Crystal record: Ti4SnSiC2 (P-6m2)

This crystal was built from Ti4InSiC2 (P-6m2) by replacing In by Cd, then replacing Cd by Sn.

How was it computed?
Structure relaxed by r2SCAN in our DFT code. Also run on that structure: the hybrid HSE06 (our DFT code). Relaxed separately: PBEsol (our DFT code) and the machine-learned potential PET-OMat-S.

Computing times, on virtual CPUs of a shared AMD EPYC server
Method | k-points | One run
r2SCAN (our DFT code) | 14×14×3 | 54 s on 1 CPU
r2SCAN (VASP) | 14×14×3 | not given
PBEsol (our DFT code) | 14×14×3 | 27 s on 1 CPU
MS-PBEl (VASP) | 14×14×3 | not given
r2SCAN+SOC (our DFT code) | 14×14×3 | 2.3 min on 1 CPU
HSE06 (our DFT code) | 11×11×3 | 53 s on 4 CPUs
HISS (our DFT code) | 11×11×3 | 56 s on 4 CPUs
PET-OMat-S | n/a | under 1 s on 1 CPU
One run is the wall time to compute the 8-atom cell from scratch, at fixed geometry with those k-points, plus any analysis of its bands, orbitals and charges, which differs between methods.

The formation energy's elemental references include diamond-cubic C. HSE06 tends to make a metal's bands too wide and its moments too large, so a GGA is often nearer to measurement. The density of states is a broadened average over interpolated bands, and can be 20% or more from the value at the Fermi level itself.

Where are the atoms?
{"space_group": "P-6m2 (No. 187)", "abc_angstrom": [3.111, 3.111, 13.237], "angles": [90, 90, 120], "sites": [["C", "2h", 0.3333, 0.6667, 0.2611], ["Si", "1b", 0, 0, 0.5], ["Ti", "2i", 0.6667, 0.3333, 0.3495], ["Ti", "2g", 0, 0, 0.1766], ["Sn", "1e", 0.6667, 0.3333, 0]]}

What is known of its stability?
At 0 K, PET-OMat-S finds no imaginary vibration in a supercell of 32 atoms.

What does the calculation predict?
Property | r2SCAN | HSE06 | PBEsol | PET-OMat-S
Formation energy (eV/atom) | −0.858 | n/a | −0.854 | −0.778
Volume per atom (Å³) | 13.87 | n/a | 13.56 | 14.00
Bulk modulus (GPa) | n/a | n/a | n/a | 147
Density of states at E_F (states/eV per atom) | 0.39 | 0.31 | 0.40 | n/a

It has no band gap in r2SCAN, and the states at the Fermi level are mainly Ti d. It has none in HSE06 or HISS either.